Computed properties of WTaSi2 (P-6m2)

This crystal was derived from WTiSi2 (Pmm2; itself made from TiSi by substitution) by replacing Ti by Ta.

Structure relaxed by PBE in the program VASP. Relaxed separately: PBEsol (our DFT code).

Computing times, on virtual CPUs of a shared Intel Xeon (Granite Rapids) server
Method | k-points | One run
PBE (VASP) | 14×14×5 | not given
PBEsol (our DFT code) | 14×14×5 | 12 s on 1 CPU
r2SCAN (our DFT code) | 14×14×5 | 14 s on 1 CPU
One run is the wall time to compute the 4-atom cell from scratch, at fixed geometry with those k-points, plus any analysis of its bands, orbitals and charges, which differs between methods.

The density of states is a broadened average over interpolated bands, and can be 20% or more from the value at the Fermi level itself. The Fermi velocity is from interpolated bands, which at times puts it 10 to 20% too low.

Hexagonal, P-6m2 (No. 187), with a = 3.101 Å, c = 7.494 Å
Si 2h (1/3, 2/3, 0.240)
Ta 1f (2/3, 1/3, 1/2)
W 1e (2/3, 1/3, 0)

Property | PBE | PBEsol
Formation energy (eV/atom) | −0.170 | −0.236
Volume per atom (Å³) | 15.60 | 15.15
Density of states at E_F (states/eV per atom) | 0.51 | 0.47
Highest phonon at Γ (cm⁻¹) | 417 | 424
Mean Fermi velocity (10⁵ m/s) | 4.6 | 4.8

It has no band gap in PBE, and the states at the Fermi level are mainly W d and Ta d. The machine-learned potential MACE-MPA-0 has no result, as it relaxes the crystal to another structure.

At 0 K, PBE finds no imaginary vibration at the zone centre.